Relaxed structures: ScAlTa2O8

In ScAlTa2O8, one O atom in 24 (site 1 of 4) was replaced by N, F or P. All runs used one cell of 36 atoms, in which the atoms and the lattice relaxed.

N substituting for O (site 1 of 4) in ScAlTa2O8 (Imm2), 1 in 24, spin-polarized, relaxed in PBE (VASP):
36
Lattice="0 6.6812 -0.0023 6.6866 0 0 3.3433 3.3438 -9.2231" pbc="T T T"
O 4.6 3.346 -9.204
O 8.773 3.346 -9.204
Ta 3.343 6.697 -9.16
Sc 6.687 9.962 -9.223
O 3.343 5.323 -7.795
O 3.343 8.059 -7.782
Al 3.343 3.351 -7.7
N 6.687 4.686 -7.629
Ta 6.687 6.689 -7.621
O 6.687 8.698 -7.607
O 4.632 3.362 -6.209
O 8.741 3.362 -6.209
Ta 6.687 3.334 -6.075
Sc 3.343 6.681 -6.146
O 5.427 6.679 -6.133
O 7.946 6.679 -6.133
O 6.687 1.945 -4.685
O 6.687 4.704 -4.683
O 3.343 5.348 -4.553
Al 6.687 6.671 -4.614
O 3.343 8.025 -4.561
Ta 3.343 3.352 -4.534
O 2.088 3.334 -3.065
O 4.599 3.334 -3.065
Sc 6.687 3.328 -3.07
O 1.286 6.683 -3.113
O 5.401 6.683 -3.113
Ta 3.343 6.693 -3.011
O 3.343 5.296 -1.675
O 3.343 1.369 -1.641
O 6.687 2.006 -1.461
Al 3.343 3.33 -1.546
O 6.687 4.681 -1.475
Ta 6.687 6.686 -1.472
O 2.057 3.365 -0.055
O 4.63 3.365 -0.055

F substituting for O (site 1 of 4) in ScAlTa2O8 (Imm2), 1 in 24, spin-polarized, relaxed in PBE (VASP):
36
Lattice="0 6.7101 -0.0004 6.6442 0 0 3.3221 3.3556 -9.2425" pbc="T T T"
O 4.58 3.366 -9.213
O 8.709 3.366 -9.213
Ta 3.322 6.702 -9.152
O 3.322 5.324 -7.79
O 3.322 8.089 -7.791
Al 3.322 3.354 -7.72
F 6.644 4.722 -7.666
Ta 6.644 6.895 -7.653
O 6.644 8.79 -7.649
O 4.627 3.36 -6.234
O 8.661 3.36 -6.234
Sc 3.322 6.698 -6.167
O 5.408 6.693 -6.161
O 7.881 6.693 -6.161
Ta 6.644 3.301 -5.98
O 6.644 1.951 -4.683
O 6.644 4.726 -4.707
O 3.322 5.348 -4.57
Al 6.644 6.662 -4.631
O 3.322 8.059 -4.573
Ta 3.322 3.351 -4.548
O 2.072 3.351 -3.055
O 4.572 3.351 -3.055
O 1.274 6.694 -3.148
Ta 3.322 6.703 -3.056
O 5.37 6.694 -3.148
Sc 6.644 3.377 -3.006
O 3.322 1.369 -1.654
Al 3.322 3.338 -1.561
O 3.322 5.33 -1.641
O 6.644 2.005 -1.461
Ta 6.644 6.717 -1.473
O 6.644 4.709 -1.44
Sc 3.322 6.701 -0.106
O 2.057 3.338 -0.038
O 4.587 3.338 -0.038

P substituting for O (site 1 of 4) in ScAlTa2O8 (Imm2), 1 in 24, spin-polarized, relaxed in PBE (VASP):
36
Lattice="0 6.7864 0.0076 6.6535 0 0 3.3267 3.3826 -9.3473" pbc="T T T"
Ta 3.327 6.875 -9.269
O 4.592 10.077 -9.325
O 8.715 10.077 -9.325
P 6.653 4.702 -8.211
O 3.327 5.429 -7.943
Al 3.327 3.381 -7.783
O 3.327 8.172 -7.819
O 6.653 8.814 -7.555
Ta 6.653 6.9 -7.491
O 4.613 3.427 -6.287
O 8.694 3.427 -6.287
Sc 3.327 6.748 -6.214
O 5.392 6.765 -6.081
O 7.915 6.765 -6.081
Ta 6.653 3.43 -6.041
O 6.653 1.989 -4.736
O 6.653 4.785 -4.688
O 3.327 8.141 -4.652
Ta 3.327 3.444 -4.591
O 3.327 5.411 -4.636
Al 6.654 6.791 -4.549
O 2.067 3.34 -3.141
O 4.587 3.34 -3.141
O 1.268 6.824 -3.121
O 5.386 6.824 -3.121
Ta 3.327 6.893 -3.078
Sc 6.653 3.348 -3.036
O 3.327 5.306 -1.93
O 3.327 1.413 -1.741
Al 3.327 3.356 -1.575
O 6.654 4.776 -1.535
O 6.653 2.045 -1.4
Ta 6.654 6.805 -1.442
O 2.046 3.674 -0.087
O 4.607 3.674 -0.087
Sc 3.327 6.055 -0.1
